Cubic RhCoZnSn from first principles

The starting structure is a calculated one from the Open Quantum Materials Database.

Method
We optimised the atoms and lattice with plane-wave PBEsol in our DFT code, keeping the symmetry. We then ran r2SCAN (GPAW) on the result. For comparison we relaxed it with the machine-learned potential MACE-MPA-0 and SCAN+rVV10 (VASP).

Computing times, on virtual CPUs of a shared Intel Xeon server
Method | k-points | One run
PBEsol (our DFT code) | 10×10×10 | 39 s on 1 CPU
SCAN+rVV10 (VASP) | 10×10×10 | not given
r2SCAN (GPAW) | 10×10×10 | not given
HSE06 (our DFT code) | 10×10×10 | 66 s on 12 CPUs
MACE-MPA-0 | n/a | under 1 s on 1 CPU
PBEsol+DMFT (w2dynamics) | 10×10×10 | not given
One run is the wall time to compute the 4-atom cell from scratch, at fixed geometry with those k-points, plus any analysis of its bands, orbitals and charges, which differs between methods. DMFT's k-points and times are for primitive cells, which can have fewer atoms, and one run covers its bands and all the iterations of its loop.

SCAN+rVV10 is the meta-GGA SCAN with nonlocal correlation for dispersion forces. The density of states is a broadened average over interpolated bands, and can be 20% or more from the value at the Fermi level itself. The spins were started parallel, and another order may lie lower.

Structure
Cubic, F-43m (No. 216), with a = 6.065 Å
Co 4a (0, 0, 0)
Zn 4c (1/4, 1/4, 1/4)
Rh 4b (0, 0, 1/2)
Sn 4d (1/4, 1/4, 3/4)

Stability
At 0 K, PBEsol finds almost no stiffness against one strain, though the hybrid HSE06 in our DFT code finds no imaginary vibration at the zone centre.

Properties
Property | Method and value
Formation energy (eV/atom) | PBEsol gives −0.250, MACE-MPA-0 gives −0.239
Bulk modulus (GPa) | MACE-MPA-0 gives 159
Density of states within 0.4 eV of E_F (states/eV per atom) | PBEsol gives 0.58, SCAN+rVV10 gives 0.42, r2SCAN gives 0.45

r2SCAN-L in the program VASP has no result, as it failed a test of convergence.